Relaxed structures: MgGeO2

In MgGeO2, a fraction x of the Mg atoms was replaced by Zn. Every composition used one cell of 8 atoms with 2 of these sites, and the atoms and the lattice relaxed.

MgGeO2 (Pm), relaxed in PBEsol (VASP) (doubtful):
{"group": "Pm", "cell": {"a": 5.324, "b": 3.153, "c": 6.621, "beta": 91.1}, "sites": [["Ge", "1a", 0.8184, 0, 0.4227], ["Ge", "1b", 0.8904, 0.5, 0.975], ["Mg", "1a", 0.3813, 0, 0.7503], ["Mg", "1b", 0.3537, 0.5, 0.3055], ["O", "1a", 0.1114, 0, 0.949], ["O", "1a", 0.5555, 0, 0.2393], ["O", "1b", 0.4095, 0.5, 0.5955], ["O", "1b", 0.9797, 0.5, 0.2627]]}

MgZnGe2O4 (Pm), relaxed in PBEsol (VASP) (doubtful):
{"group": "Pm", "cell": {"a": 5.246, "b": 3.14, "c": 6.742, "beta": 91.64}, "sites": [["Ge", "1a", 0.8285, 0, 0.4152], ["Ge", "1b", 0.8828, 0.5, 0.9705], ["Mg", "1a", 0.3873, 0, 0.7581], ["O", "1a", 0.0979, 0, 0.9361], ["O", "1a", 0.5513, 0, 0.2394], ["O", "1b", 0.4188, 0.5, 0.6047], ["O", "1b", 0.9808, 0.5, 0.2542], ["Zn", "1b", 0.3527, 0.5, 0.3217]]}
